Tetragonal GeTiN2O from first principles

GeTiN2O was derived from HfZrN2O (Cm) by replacing Zr by Ti, then replacing Hf by Ge.

The geometry is from r2SCAN (our DFT code, 500 eV cutoff) under symmetry constraints. Single-point runs followed with the hybrid HSE06 (VASP) and the hybrid r2SCAN0+SOC (our DFT code). Values from PBEsol (GPAW) follow a separate relaxation.

Computing times, on virtual CPUs of a shared AMD EPYC server
Method | k-points | One run
r2SCAN (our DFT code) | 9×9×9 | 36 s on 1 CPU
r2SCAN (GPAW) | 9×9×9 | not given
PBEsol (GPAW) | 9×9×9 | not given
r2SCAN+rVV10 (VASP) | 9×9×9 | not given
TASK (VASP) | 9×9×9 | not given
r2SCAN0+SOC (our DFT code) | 5×5×5 | 1.8 min on 4 CPUs
HSE06 (VASP) | 5×5×5 | not given
RPA@r2SCAN (VASP) | n/a | not given
One run is the wall time to compute the 5-atom cell from scratch, at fixed geometry with those k-points, plus any analysis of its bands, orbitals and charges, which differs between methods. The RPA's time for a cell covers about twenty starts of its program, on the primitive cell and several k-meshes, which count as one run.

A machine-learned potential finds that this structure, once disturbed, distorts and gains at least 69 meV per atom. r2SCAN0 is a global hybrid on r2SCAN. r2SCAN0 typically makes a semiconductor's gap 0.7 eV too wide.

The crystal is tetragonal (I4mm). Its primitive cell in JSON:
{"lattice_angstrom": [[2.6159, -2.6174, -0.089], [2.6159, 2.6174, -0.089], [-2.4465, 0.0, 5.0677]], "species": ["N", "N", "O", "Ti", "Ge"], "fractional": [[0.5625, 0.0625, 0.1338], [0.0625, 0.5625, 0.1338], [0.8213, 0.8213, 0.6515], [0.6421, 0.6421, 0.293], [0.9979, 0.9979, 0.0047]]}

Ti has 4 N at 2.01 and 1 O at 1.79 Å; Ge has 4 N at 1.96 and 1 O at 1.76 Å.

At 0 K, AM05 in the program VASP finds no imaginary vibration at the zone centre. The RPA's numerical error is about 5 meV per atom in a crystal with a clear gap and 15 in one without, or at times three times that, so it doesn't resolve smaller differences. In RPA@r2SCAN (VASP), at the r2SCAN geometry, this crystal's formation energy from the elements is −1.048 eV/atom.

Property | r2SCAN | HSE06 | PBEsol | r2SCAN0+SOC
Band gap (eV) | 1.06 | 1.79 | 0.56 | 2.74
Formation energy (eV/atom) | −1.195 | n/a | −1.109 | n/a
Volume per atom (Å³) | 13.65 | n/a | 13.77 | n/a
Harmonic-mean electron mass (m_e) | 0.279 | n/a | 0.249 | n/a
Harmonic-mean hole mass (m_e) | 0.63 | n/a | 0.65 | n/a

In r2SCAN the gap is indirect; the valence edge is mainly N p.